Relaxed structures: MnCo2Sn

In MnCo2Sn, one Sn atom in 8 was replaced by Li, Cu or Ag. All runs used one cell of 32 atoms, in which the atoms and the lattice relaxed.

Li substituting for Sn in MnCo2Sn (Fm-3m), 1 in 8, spin-polarized, relaxed in PBEsol:
{"group": "Fm-3m", "cell": {"a": 11.708}, "sites": [["Co", "32f", 0.1213, 0.1213, 0.3787], ["Co", "32f", 0.1247, 0.1247, 0.1247], ["Li", "4b", 0, 0, 0.5], ["Mn", "8c", 0.25, 0.25, 0.25], ["Mn", "24e", 0, 0, 0.2546], ["Sn", "4a", 0, 0, 0], ["Sn", "24d", 0, 0.25, 0.25]]}

Li substituting for Sn in MnCo2Sn (Fm-3m), 1 in 8, spin-polarized, relaxed in r2SCAN:
{"group": "Fm-3m", "cell": {"a": 11.843}, "sites": [["Co", "32f", 0.1217, 0.1217, 0.3783], ["Co", "32f", 0.1249, 0.1249, 0.1249], ["Li", "4b", 0, 0, 0.5], ["Mn", "8c", 0.25, 0.25, 0.25], ["Mn", "24e", 0, 0, 0.2527], ["Sn", "4a", 0, 0, 0], ["Sn", "24d", 0, 0.25, 0.25]]}

Cu substituting for Sn in MnCo2Sn (Fm-3m), 1 in 8, spin-polarized, relaxed in PBEsol:
{"group": "Fm-3m", "cell": {"a": 11.718}, "sites": [["Co", "32f", 0.1221, 0.1221, 0.3779], ["Co", "32f", 0.1249, 0.1249, 0.1249], ["Cu", "4b", 0, 0, 0.5], ["Mn", "8c", 0.25, 0.25, 0.25], ["Mn", "24e", 0, 0, 0.2551], ["Sn", "4a", 0, 0, 0], ["Sn", "24d", 0, 0.25, 0.25]]}

Cu substituting for Sn in MnCo2Sn (Fm-3m), 1 in 8, spin-polarized, relaxed in r2SCAN:
{"group": "Fm-3m", "cell": {"a": 11.844}, "sites": [["Co", "32f", 0.1202, 0.1202, 0.3798], ["Co", "32f", 0.1251, 0.1251, 0.1251], ["Cu", "4b", 0, 0, 0.5], ["Mn", "8c", 0.25, 0.25, 0.25], ["Mn", "24e", 0, 0, 0.2514], ["Sn", "4a", 0, 0, 0], ["Sn", "24d", 0, 0.25, 0.25]]}

Ag substituting for Sn in MnCo2Sn (Fm-3m), 1 in 8, spin-polarized, relaxed in PBEsol:
{"group": "Fm-3m", "cell": {"a": 11.767}, "sites": [["Ag", "4b", 0, 0, 0.5], ["Co", "32f", 0.1249, 0.1249, 0.1249], ["Co", "32f", 0.1262, 0.1262, 0.3738], ["Mn", "8c", 0.25, 0.25, 0.25], ["Mn", "24e", 0, 0, 0.2542], ["Sn", "4a", 0, 0, 0], ["Sn", "24d", 0, 0.25, 0.25]]}

Ag substituting for Sn in MnCo2Sn (Fm-3m), 1 in 8, spin-polarized, relaxed in r2SCAN:
{"group": "Fm-3m", "cell": {"a": 11.899}, "sites": [["Ag", "4b", 0, 0, 0.5], ["Co", "32f", 0.1237, 0.1237, 0.3763], ["Co", "32f", 0.1252, 0.1252, 0.1252], ["Mn", "8c", 0.25, 0.25, 0.25], ["Mn", "24e", 0, 0, 0.2502], ["Sn", "4a", 0, 0, 0], ["Sn", "24d", 0, 0.25, 0.25]]}
